Magnetic moments of K7MnAs4 (Pmn21)

The starting structure is that of K7NbAs4 (Pmn21), with Nb replaced by Mn.

Method
VASP relaxed the atoms and the lattice in PBE, with PBE PAW potentials (K_sv, Mn_pv, As), a 520 eV cutoff, Gaussian smearing of 0.1 eV and 3×3×3 k-points along the computed cell's own vectors. The spins are collinear and spin–orbit coupling is left out, so no moment has an orbital part. An atom's moment is the part within a sphere round it, so the atoms' moments needn't add up to the cell's. In a test, such moments on V to Ni lay typically 0.2 to 0.4 μB from measured ordered moments. In a test, a search of spin orders like the one below ended with antiparallel spins for three in four known antiferromagnets, and with parallel ones for seven in eight ferromagnets.

Computing times, on virtual CPUs of a shared Intel Xeon server
Method | k-points | Work | Runs | Total CPU time
PBE (VASP) | 3×3×3 | 1 cell of 24 atoms, relaxed | 4 | 3.6 h
A total includes any relaxation, mostly from another method's geometry, and further runs for band edges, spin states, other properties or references, whose cells and meshes can differ.

The PBE formation energy is against the pure elements, each relaxed by the same method, and has no fitted corrections. In a test on known compounds, such values lay typically 0.05 eV per atom from measured enthalpies, and over 0.18 in one case of ten. It doesn't show whether the crystal is stable against other compounds.

Results
Property | Method and value
Net spin moment of the 24-atom cell | PBE gives 4.01 μB
Formation energy | PBE gives −0.321 eV/atom
Volume | PBE gives 33.12 Å³ per atom

In PBE the state given has parallel spins, and no gap or one of under 0.1 eV. Its spins started with sizes of 4 μB on Mn. The crystal was first relaxed from a start with parallel spins, and one other pattern of signs was then tried at that geometry. The first state is the one given. The other had antiparallel spins that cancel, and lay 29 meV per atom of Mn above it. An order that wasn't tried may lie lower. The relaxation kept the symmetry of the atoms and their starting spins. Any distortions of under 0.02 Å were then averaged out.

Structure
The crystal is orthorhombic (Pmn21). Its 24-atom cell in fractional coordinates:
a, b, c = 10.367, 9.14, 8.387 Å; α, β, γ = 90°, 90°, 90°
K 0.2844 0.837 0.7088
K 0.2156 0.163 0.2088
K 0.7844 0.163 0.2088
K 0.7156 0.837 0.7088
K 0.2812 0.474 0.8678
K 0.2188 0.526 0.3678
K 0.7812 0.526 0.3678
K 0.7188 0.474 0.8678
K 0.5 0.6659 0.1566
K 0 0.3341 0.6566
K 0 0.0263 0.8834
K 0.5 0.9737 0.3834
K 0 0.871 0.3891
K 0.5 0.129 0.8891
Mn 0 0.6699 0.0002
Mn 0.5 0.3301 0.5002
As 0 0.6816 0.7172
As 0.5 0.3184 0.2172
As 0.1944 0.7968 0.0891
As 0.3056 0.2032 0.5891
As 0.6944 0.2032 0.5891
As 0.8056 0.7968 0.0891
As 0.5 0.5821 0.5748
As 0 0.4179 0.0748

Spin moments in μB, in the same order of atoms:
PBE: 0.00 0.00 0.00 0.00 0.00 0.00 0.00 0.00 0.00 0.00 0.00 0.00 0.00 0.00 2.52 2.52 −0.10 −0.10 −0.09 −0.09 −0.09 −0.09 −0.11 −0.11